Relaxed structures: NiH

Films of NiH with (001) faces were cut to different thicknesses. Each has the bulk's composition, and bare surfaces. The in-plane lattice was held at the bulk's, and all atoms relaxed.

NiH (Fm-3m), relaxed in PBE (VASP):
{"group": "Fm-3m", "cell": {"a": 3.722}, "sites": [["H", "4b", 0, 0, 0.5], ["Ni", "4a", 0, 0, 0]]}

The (001) surface of NiH (Fm-3m), 5.6 Å film, relaxed in PBE (VASP):
6
Lattice="2.6319 0 0 0 2.6319 0 0 0 16.7228" pbc="T T F"
H 0 0 6.346
Ni 1.316 1.316 6.579
Ni 0 0 8.361
H 1.316 1.316 8.361
Ni 1.316 1.316 10.144
H 0 0 10.377

The (001) surface of NiH (Fm-3m), 7.4 Å film, relaxed in PBE (VASP):
8
Lattice="2.6319 0 0 0 2.6319 0 0 0 18.5842" pbc="T T F"
H 0 0 6.34
Ni 1.316 1.316 6.581
Ni 0 0 8.369
H 1.316 1.316 8.366
H 0 0 10.218
Ni 1.316 1.316 10.215
Ni 0 0 12.003
H 1.316 1.316 12.244

The (001) surface of NiH (Fm-3m), 9.3 Å film, relaxed in PBE (VASP):
10
Lattice="2.6319 0 0 0 2.6319 0 0 0 20.4456" pbc="T T F"
H 0 0 6.338
Ni 1.316 1.316 6.579
Ni 0 0 8.368
H 1.316 1.316 8.355
H 0 0 10.223
Ni 1.316 1.316 10.223
Ni 0 0 12.077
H 1.316 1.316 12.091
Ni 1.316 1.316 13.866
H 0 0 14.108

The (001) surface of NiH (Fm-3m), 11.2 Å film, relaxed in PBE (VASP):
12
Lattice="2.6319 0 0 0 2.6319 0 0 0 22.307" pbc="T T F"
H 0 0 6.341
Ni 1.316 1.316 6.579
H 1.316 1.316 8.349
Ni 0 0 8.369
H 0 0 10.206
Ni 1.316 1.316 10.223
Ni 0 0 12.084
H 1.316 1.316 12.101
Ni 1.316 1.316 13.938
H 0 0 13.958
Ni 0 0 15.728
H 1.316 1.316 15.966
